Crystal record: Pd2PTe3 (P-3m1)

This crystal was built from Pd2BiTe3 (P-3m1) by replacing Bi by As, then replacing As by P.

How was it computed?
Structure relaxed by PBEsol in our DFT code. Relaxed separately: the machine-learned potential MACE-MPA-0, r2SCAN (our DFT code) and TM (VASP).

Computing times, on virtual CPUs of a shared AMD EPYC server
Method | k-points | One run
PBEsol (our DFT code) | 5×5×6 | 50 s on 1 CPU
r2SCAN (our DFT code) | 5×5×6 | 49 s on 1 CPU
TM (VASP) | 5×5×6 | not given
MACE-MPA-0 | n/a | under 1 s on 1 CPU
One run is the wall time to compute the 12-atom cell from scratch, at fixed geometry with those k-points, plus any analysis of its bands, orbitals and charges, which differs between methods.

PBEsol: This metal's shear constants change too much with the k-mesh or smearing to give. The formation energy's elemental references include orthorhombic P. TM is Tao and Mo's meta-GGA, which comes from an expansion of the density matrix. The density of states is a broadened average over interpolated bands, and can be 20% or more from the value at the Fermi level itself.

Where are the atoms?
Trigonal, P-3m1 (No. 164), with a = 7.895 Å, c = 4.907 Å
Pd 1a (0, 0, 0), 3e (0, 1/2, 0)
Te 6i (0.3401, 0.1701, 0.281)
P 2d (1/3, 2/3, 0.201)

What does the calculation predict?
Property | PBEsol | MACE-MPA-0 | r2SCAN | TM
Formation energy (eV/atom) | −0.240 | −0.215 | −0.195 | −0.194
Volume per atom (Å³) | 22.07 | 24.26 | 23.31 | 22.17
Bulk modulus (GPa) | 60 | 32 | 45 | n/a
Density of states within 0.4 eV of E_F (states/eV per atom) | 0.41 | n/a | 0.42 | 0.41
Highest phonon at Γ (cm⁻¹) | 240 | 226 | 245 | n/a

It has no band gap in PBEsol.

What is known of its stability?
At 0 K, PBEsol finds no imaginary vibration at the zone centre.